Relaxed structures: Pt2SSe3

One point defect at a time was put into a sheet of Pt2SSe3: S vacancy (site 1 of 2); Se vacancy (site 2 of 6); Se vacancy (site 6 of 6). The perfect cell has 36 atoms. Its lattice was held, and the atoms relaxed.

A sheet of Pt2SSe3, relaxed in HSE06:
36
Lattice="10.9431 0 0 0 12.6364 0 0 0 15.7519" pbc="T T F"
Se 1.824 7.363 6.501
Se 5.472 7.363 6.501
Se 9.119 7.363 6.501
Se 0 10.532 6.492
Se 3.648 10.532 6.492
Se 7.295 10.532 6.492
Se 1.824 1.062 6.624
Se 5.472 1.062 6.624
Se 9.119 1.062 6.624
Se 0 4.212 6.633
Se 3.648 4.212 6.633
Se 7.295 4.212 6.633
Pt 1.824 9.478 7.802
Pt 5.472 9.478 7.802
Pt 9.119 9.478 7.802
Pt 0 6.364 7.867
Pt 3.648 6.364 7.867
Pt 7.295 6.364 7.867
Pt 0 12.591 7.887
Pt 3.648 12.591 7.887
Pt 7.295 12.591 7.887
Pt 1.824 3.159 7.957
Pt 5.472 3.159 7.957
Pt 9.119 3.159 7.957
S 0 8.467 9.003
S 3.648 8.467 9.003
S 7.295 8.467 9.003
S 1.824 11.525 9.037
S 5.472 11.525 9.037
S 9.119 11.525 9.037
Se 1.824 5.327 9.226
Se 5.472 5.327 9.226
Se 9.119 5.327 9.226
Se 0 2.057 9.262
Se 3.648 2.057 9.262
Se 7.295 2.057 9.262

A sheet of Pt2SSe3, relaxed in PBEsol:
36
Lattice="10.9663 0 0 0 12.6643 0 0 0 15.7519" pbc="T T F"
Se 1.828 7.377 6.505
Se 5.483 7.377 6.505
Se 9.139 7.377 6.505
Se 0 10.556 6.494
Se 3.655 10.556 6.494
Se 7.311 10.556 6.494
Se 1.828 1.067 6.633
Se 5.483 1.067 6.633
Se 9.139 1.067 6.633
Se 0 4.22 6.644
Se 3.655 4.22 6.644
Se 7.311 4.22 6.644
Pt 1.828 9.498 7.8
Pt 5.483 9.498 7.8
Pt 9.139 9.498 7.8
Pt 0 6.379 7.869
Pt 3.655 6.379 7.869
Pt 7.311 6.379 7.869
Pt 0 12.618 7.888
Pt 3.655 12.618 7.888
Pt 7.311 12.618 7.888
Pt 1.828 3.167 7.962
Pt 5.483 3.167 7.962
Pt 9.139 3.167 7.962
S 0 8.487 8.99
S 3.655 8.487 8.99
S 7.311 8.487 8.99
S 1.828 11.549 9.024
S 5.483 11.549 9.024
S 9.139 11.549 9.024
Se 1.828 5.34 9.223
Se 5.483 5.34 9.223
Se 9.139 5.34 9.223
Se 0 2.06 9.259
Se 3.655 2.06 9.259
Se 7.311 2.06 9.259

A neutral S vacancy (site 1 of 2) in a sheet of Pt2SSe3, 36-atom cell, relaxed in HSE06:
35
Lattice="10.9431 0 0 0 12.6364 0 0 0 15.7519" pbc="T T F"
Se 1.813 7.378 6.496
Se 5.472 7.364 6.49
Se 9.13 7.378 6.496
Se 0 10.5 6.519
Se 3.666 10.541 6.489
Se 7.277 10.541 6.489
Se 5.472 1.047 6.638
Se 1.82 1.059 6.64
Se 9.123 1.059 6.64
Se 0 4.219 6.636
Se 3.647 4.208 6.632
Se 7.296 4.208 6.632
Pt 0 6.407 7.832
Pt 1.821 9.459 7.779
Pt 5.472 9.474 7.801
Pt 9.122 9.459 7.779
Pt 3.645 6.367 7.853
Pt 7.298 6.367 7.853
Pt 0 12.579 7.899
Pt 3.64 12.576 7.9
Pt 7.303 12.576 7.9
Pt 1.813 3.177 7.96
Pt 5.472 3.156 7.959
Pt 9.13 3.177 7.96
S 3.635 8.46 8.994
S 7.308 8.46 8.994
S 1.806 11.487 9.044
S 9.137 11.487 9.044
S 5.472 11.515 9.053
Se 5.472 5.328 9.216
Se 1.806 5.374 9.216
Se 9.137 5.374 9.216
Se 0 2.064 9.272
Se 3.635 2.057 9.258
Se 7.308 2.057 9.258

A neutral S vacancy (site 1 of 2) in a sheet of Pt2SSe3, 36-atom cell, relaxed in PBEsol:
35
Lattice="10.9663 0 0 0 12.6643 0 0 0 15.7519" pbc="T T F"
Se 1.814 7.394 6.503
Se 5.483 7.376 6.495
Se 9.152 7.394 6.503
Se 0 10.518 6.525
Se 3.678 10.567 6.491
Se 7.288 10.567 6.491
Se 1.823 1.063 6.648
Se 5.483 1.054 6.646
Se 9.144 1.063 6.648
Se 0 4.227 6.647
Se 3.655 4.219 6.642
Se 7.311 4.219 6.642
Pt 0 6.424 7.834
Pt 1.826 9.479 7.78
Pt 5.483 9.495 7.798
Pt 9.14 9.479 7.78
Pt 3.653 6.382 7.855
Pt 7.313 6.382 7.855
Pt 0 12.606 7.9
Pt 3.648 12.6 7.899
Pt 7.318 12.6 7.899
Pt 1.816 3.186 7.962
Pt 5.483 3.163 7.964
Pt 9.151 3.186 7.962
S 3.641 8.48 8.981
S 7.325 8.48 8.981
S 1.811 11.508 9.029
S 5.483 11.539 9.039
S 9.156 11.508 9.029
Se 5.483 5.342 9.213
Se 1.808 5.388 9.211
Se 9.159 5.388 9.211
Se 0 2.067 9.267
Se 3.642 2.06 9.252
Se 7.324 2.06 9.252

A neutral S vacancy (site 1 of 2) in a sheet of Pt2SSe3, 36-atom cell, relaxed in r2SCAN:
35
Lattice="10.9783 0 0 0 12.6761 0 0 0 15.7519" pbc="T T F"
Se 1.814 7.402 6.492
Se 5.489 7.384 6.477
Se 9.164 7.402 6.492
Se 0 10.527 6.511
Se 3.682 10.578 6.469
Se 7.297 10.578 6.469
Se 1.824 1.061 6.622
Se 5.489 1.057 6.619
Se 9.154 1.061 6.622
Se 0 4.224 6.621
Se 3.658 4.224 6.619
Se 7.32 4.224 6.619
Pt 0 6.418 7.836
Pt 1.832 9.492 7.781
Pt 5.489 9.506 7.797
Pt 9.147 9.492 7.781
Pt 3.657 6.387 7.858
Pt 7.321 6.387 7.858
Pt 0 12.619 7.899
Pt 3.653 12.616 7.895
Pt 7.325 12.616 7.895
Pt 1.819 3.186 7.959
Pt 5.489 3.167 7.96
Pt 9.16 3.186 7.959
S 3.649 8.489 9.009
S 7.329 8.489 9.009
S 1.814 11.524 9.057
S 9.164 11.524 9.057
S 5.489 11.552 9.063
Se 5.489 5.345 9.235
Se 1.812 5.388 9.234
Se 9.166 5.388 9.234
Se 0 2.07 9.286
Se 3.648 2.064 9.272
Se 7.331 2.064 9.272

A neutral Se vacancy (site 2 of 6) in a sheet of Pt2SSe3, 36-atom cell, relaxed in HSE06:
35
Lattice="10.9431 0 0 0 12.6364 0 0 0 15.7519" pbc="T T F"
Se 5.408 7.374 6.525
Se 9.182 7.374 6.525
Se 0.031 10.453 6.519
Se 3.617 10.453 6.519
Se 7.295 10.51 6.515
Se 1.824 1.062 6.605
Se 5.455 1.056 6.605
Se 9.135 1.056 6.605
Se 7.295 4.228 6.579
Se 0.049 4.284 6.628
Se 3.598 4.284 6.628
Pt 7.295 6.369 7.842
Pt 5.463 9.469 7.838
Pt 9.128 9.469 7.838
Pt 5.458 3.183 7.907
Pt 9.133 3.183 7.907
Pt 0.062 6.411 7.931
Pt 3.585 6.411 7.931
Pt 1.824 9.395 7.89
Pt 0.012 12.568 7.869
Pt 3.636 12.568 7.869
Pt 7.295 12.596 7.868
Pt 1.824 3.17 7.955
S 7.295 8.45 9.02
S 1.824 11.515 9.02
S 5.472 11.536 9.035
S 9.119 11.536 9.035
S 0.007 8.457 9.064
S 3.64 8.457 9.064
Se 3.657 2.054 9.228
Se 7.295 2.086 9.205
Se 10.934 2.054 9.228
Se 5.472 5.325 9.182
Se 9.118 5.325 9.182
Se 1.824 5.328 9.264

A neutral Se vacancy (site 2 of 6) in a sheet of Pt2SSe3, 36-atom cell, relaxed in PBEsol:
35
Lattice="10.9663 0 0 0 12.6643 0 0 0 15.7519" pbc="T T F"
Se 5.414 7.386 6.531
Se 9.207 7.386 6.531
Se 0.036 10.474 6.524
Se 3.619 10.474 6.524
Se 7.311 10.533 6.515
Se 1.828 1.067 6.613
Se 5.466 1.061 6.614
Se 9.156 1.061 6.614
Se 7.311 4.238 6.588
Se 0.051 4.299 6.641
Se 3.605 4.299 6.641
Pt 7.311 6.383 7.843
Pt 5.475 9.489 7.837
Pt 9.147 9.489 7.837
Pt 5.469 3.193 7.91
Pt 9.153 3.193 7.91
Pt 0.068 6.429 7.936
Pt 3.588 6.429 7.936
Pt 1.828 9.409 7.893
Pt 0.014 12.592 7.87
Pt 3.641 12.592 7.87
Pt 7.311 12.622 7.866
Pt 1.828 3.177 7.96
S 7.311 8.472 9.006
S 1.828 11.543 9.006
S 5.484 11.559 9.02
S 9.138 11.559 9.02
S 0.008 8.476 9.054
S 3.648 8.476 9.054
Se 3.665 2.058 9.223
Se 7.311 2.087 9.197
Se 10.957 2.058 9.223
Se 5.487 5.337 9.175
Se 9.135 5.337 9.175
Se 1.828 5.341 9.264

A neutral Se vacancy (site 2 of 6) in a sheet of Pt2SSe3, 36-atom cell, relaxed in r2SCAN:
35
Lattice="10.9783 0 0 0 12.6761 0 0 0 15.7519" pbc="T T F"
Se 5.428 7.393 6.508
Se 9.21 7.393 6.508
Se 0.032 10.491 6.501
Se 3.627 10.491 6.501
Se 7.319 10.546 6.494
Se 1.83 1.067 6.59
Se 5.473 1.061 6.592
Se 9.165 1.061 6.592
Se 7.319 4.239 6.569
Se 0.046 4.295 6.615
Se 3.613 4.295 6.615
Pt 7.319 6.386 7.845
Pt 5.481 9.499 7.833
Pt 9.157 9.499 7.833
Pt 5.477 3.192 7.913
Pt 9.161 3.192 7.913
Pt 0.058 6.428 7.931
Pt 3.602 6.428 7.931
Pt 1.83 9.429 7.887
Pt 0.013 12.609 7.87
Pt 3.646 12.609 7.87
Pt 7.319 12.634 7.867
Pt 1.83 3.181 7.955
S 7.319 8.479 9.031
S 1.83 11.56 9.036
S 5.489 11.568 9.047
S 9.149 11.568 9.047
S 0.012 8.481 9.068
S 3.647 8.481 9.068
Se 3.667 2.064 9.247
Se 7.319 2.087 9.224
Se 10.971 2.064 9.247
Se 5.496 5.339 9.203
Se 9.142 5.339 9.203
Se 1.83 5.352 9.273

A neutral Se vacancy (site 6 of 6) in a sheet of Pt2SSe3, 36-atom cell, relaxed in HSE06:
35
Lattice="10.9431 0 0 0 12.6364 0 0 0 15.7519" pbc="T T F"
Se 7.295 10.547 6.449
Se 1.824 7.362 6.487
Se 5.456 7.362 6.494
Se 9.135 7.362 6.494
Se 0.045 10.595 6.493
Se 3.602 10.595 6.493
Se 5.412 1.073 6.64
Se 9.179 1.073 6.64
Se 0.027 4.141 6.654
Se 3.62 4.141 6.654
Se 7.295 4.196 6.654
Pt 1.824 9.485 7.804
Pt 5.458 9.503 7.763
Pt 9.132 9.503 7.763
Pt 0.01 6.34 7.855
Pt 3.637 6.34 7.855
Pt 7.295 6.369 7.853
Pt 0.064 12.622 7.948
Pt 3.583 12.622 7.948
Pt 7.295 12.6 7.861
Pt 1.824 3.083 8.024
Pt 5.464 3.15 7.988
Pt 9.127 3.15 7.988
S 3.654 8.463 8.977
S 7.295 8.492 8.957
S 10.936 8.463 8.977
S 5.471 11.54 8.99
S 9.12 11.54 8.99
S 1.824 11.533 9.063
Se 1.824 5.3 9.199
Se 5.474 5.335 9.223
Se 9.117 5.335 9.223
Se 0.011 2.045 9.309
Se 3.637 2.045 9.309
Se 7.295 2.041 9.273

A neutral Se vacancy (site 6 of 6) in a sheet of Pt2SSe3, 36-atom cell, relaxed in PBEsol:
35
Lattice="10.9663 0 0 0 12.6643 0 0 0 15.7519" pbc="T T F"
Se 7.311 10.573 6.448
Se 1.828 7.374 6.492
Se 5.466 7.376 6.499
Se 9.156 7.376 6.499
Se 0.047 10.625 6.496
Se 3.609 10.625 6.496
Se 5.42 1.077 6.652
Se 9.202 1.077 6.652
Se 0.031 4.146 6.669
Se 3.625 4.146 6.669
Se 7.311 4.203 6.666
Pt 1.828 9.506 7.801
Pt 5.469 9.527 7.759
Pt 9.152 9.527 7.759
Pt 0.012 6.353 7.858
Pt 3.643 6.353 7.858
Pt 7.311 6.384 7.852
Pt 7.311 12.626 7.862
Pt 1.828 3.083 8.032
Pt 5.476 3.157 7.996
Pt 9.146 3.157 7.996
Pt 0.069 12.651 7.951
Pt 3.586 12.651 7.951
S 7.311 8.51 8.939
S 3.662 8.484 8.962
S 10.96 8.484 8.962
S 5.485 11.563 8.973
S 9.136 11.563 8.973
S 1.828 11.56 9.051
Se 1.828 5.317 9.194
Se 5.486 5.347 9.22
Se 9.136 5.347 9.22
Se 0.011 2.046 9.309
Se 3.644 2.046 9.309
Se 7.311 2.045 9.271

A neutral Se vacancy (site 6 of 6) in a sheet of Pt2SSe3, 36-atom cell, relaxed in r2SCAN:
35
Lattice="10.9783 0 0 0 12.6761 0 0 0 15.7519" pbc="T T F"
Se 7.319 10.58 6.433
Se 1.83 7.383 6.474
Se 5.473 7.383 6.48
Se 9.164 7.383 6.48
Se 0.043 10.628 6.476
Se 3.617 10.628 6.476
Se 5.432 1.075 6.624
Se 9.206 1.075 6.624
Se 0.028 4.156 6.641
Se 3.632 4.156 6.641
Se 7.319 4.209 6.638
Pt 1.83 9.516 7.801
Pt 5.477 9.533 7.765
Pt 9.161 9.533 7.765
Pt 0.011 6.361 7.859
Pt 3.648 6.361 7.859
Pt 7.319 6.387 7.853
Pt 7.319 12.637 7.863
Pt 0.061 12.66 7.946
Pt 3.598 12.66 7.946
Pt 1.83 3.099 8.025
Pt 5.481 3.16 7.986
Pt 9.156 3.16 7.986
S 3.664 8.493 8.993
S 7.319 8.514 8.973
S 10.973 8.493 8.993
S 5.496 11.57 9.006
S 9.142 11.57 9.006
S 1.83 11.576 9.068
Se 1.83 5.329 9.219
Se 5.491 5.35 9.239
Se 9.147 5.35 9.239
Se 0.014 2.049 9.316
Se 3.645 2.049 9.316
Se 7.319 2.049 9.287
